Relaxed structures: LaSc2Ga2

In LaSc2Ga2, a fraction x of the Sc atoms was replaced by Y. Every composition used one cell of 15 atoms with 6 of these sites, and the atoms and the lattice relaxed.

LaSc2Ga2 (Fmmm), relaxed in r2SCAN (VASP):
{"group": "Fmmm", "cell": {"a": 6.275, "b": 6.28, "c": 12.292}, "sites": [["Ga", "8i", 0, 0, 0.3977], ["La", "4a", 0, 0, 0], ["Sc", "8f", 0.25, 0.25, 0.25]]}

LaSc2Ga2 (Fmmm), relaxed in PBEsol (VASP):
{"group": "Fmmm", "cell": {"a": 6.188, "b": 6.189, "c": 12.184}, "sites": [["Ga", "8i", 0, 0, 0.3977], ["La", "4a", 0, 0, 0], ["Sc", "8f", 0.25, 0.25, 0.25]]}

La3Y2Sc4Ga6 (F222), relaxed in PBEsol (VASP):
{"group": "F222", "cell": {"a": 6.275, "b": 12.355, "c": 18.834}, "sites": [["Ga", "8f", 0, 0.0992, 0.5], ["Ga", "16k", 0.006, 0.1004, 0.1692], ["La", "4a", 0, 0, 0], ["La", "8g", 0, 0, 0.3329], ["Sc", "4c", 0.25, 0.25, 0.25], ["Sc", "4d", 0.25, 0.25, 0.75], ["Sc", "8h", 0.25, 0.25, 0.0858], ["Y", "8h", 0.25, 0.25, 0.5834]]}

LaYScGa2 (F222), relaxed in r2SCAN (VASP):
{"group": "F222", "cell": {"a": 6.413, "b": 6.415, "c": 12.588}, "sites": [["Ga", "8g", 0, 0, 0.4014], ["La", "4a", 0, 0, 0], ["Sc", "4c", 0.25, 0.25, 0.25], ["Y", "4d", 0.25, 0.25, 0.75]]}

LaYScGa2 (F222), relaxed in PBEsol (VASP):
{"group": "F222", "cell": {"a": 6.318, "b": 6.32, "c": 12.45}, "sites": [["Ga", "8g", 0, 0, 0.4011], ["La", "4a", 0, 0, 0], ["Sc", "4d", 0.25, 0.25, 0.75], ["Y", "4c", 0.25, 0.25, 0.25]]}

LaY2Ga2 (Fmmm), relaxed in r2SCAN (VASP):
{"group": "Fmmm", "cell": {"a": 6.556, "b": 6.558, "c": 12.803}, "sites": [["Ga", "8i", 0, 0, 0.4038], ["La", "4a", 0, 0, 0], ["Y", "8f", 0.25, 0.25, 0.25]]}

LaY2Ga2 (Fmmm), relaxed in PBEsol (VASP):
{"group": "Fmmm", "cell": {"a": 6.45, "b": 6.452, "c": 12.65}, "sites": [["Ga", "8i", 0, 0, 0.4034], ["La", "4a", 0, 0, 0], ["Y", "8f", 0.25, 0.25, 0.25]]}
